Relaxed structures: PtNiGeSi

Biaxial strain was applied to PtNiGeSi in the (100) plane. Positive strain is tensile. Indices refer to the conventional cell of the ordered crystal (Pmn21). The atoms and the rest of the lattice relaxed, so that the only stress is the imposed one.

PtNiGeSi (Pmn21), relaxed in PBE (GPAW):
{"group": "Pmn2_1", "cell": {"a": 3.567, "b": 5.509, "c": 5.974}, "sites": [["Ge", "2a", 0, 0.9267, 0.4101], ["Ni", "2a", 0, 0.2584, 0.6919], ["Pt", "2a", 0, 0.741, 0.8113], ["Si", "2a", 0, 0.4353, 0.0867]]}

PtNiGeSi (Pmn21), +0.8% biaxial strain in the (100) plane, relaxed in PBE (GPAW):
{"group": "Pmn2_1", "cell": {"a": 3.533, "b": 5.555, "c": 6.022}, "sites": [["Ge", "2a", 0, 0.9276, 0.4123], ["Ni", "2a", 0, 0.2583, 0.6922], ["Pt", "2a", 0, 0.7397, 0.8109], ["Si", "2a", 0, 0.436, 0.0845]]}

PtNiGeSi (Pmn21), +1.6% biaxial strain in the (100) plane, relaxed in PBE (GPAW):
{"group": "Pmn2_1", "cell": {"a": 3.5, "b": 5.599, "c": 6.07}, "sites": [["Ge", "2a", 0, 0.9286, 0.4144], ["Ni", "2a", 0, 0.2584, 0.6926], ["Pt", "2a", 0, 0.7385, 0.8104], ["Si", "2a", 0, 0.4367, 0.0826]]}

PtNiGeSi (Pmn21), +2.4% biaxial strain in the (100) plane, relaxed in PBE (GPAW):
{"group": "Pmn2_1", "cell": {"a": 3.462, "b": 5.643, "c": 6.118}, "sites": [["Ge", "2a", 0, 0.9296, 0.4165], ["Ni", "2a", 0, 0.2589, 0.693], ["Pt", "2a", 0, 0.7372, 0.8099], ["Si", "2a", 0, 0.4374, 0.0805]]}

PtNiGeSi (Pmn21), +2.4% biaxial strain in the (100) plane, other dimensions held, relaxed in PBE (GPAW):
{"group": "Pmn2_1", "cell": {"a": 3.566, "b": 5.643, "c": 6.118}, "sites": [["Ge", "2a", 0, 0.9318, 0.4132], ["Ni", "2a", 0, 0.2557, 0.6938], ["Pt", "2a", 0, 0.735, 0.8082], ["Si", "2a", 0, 0.4389, 0.0848]]}
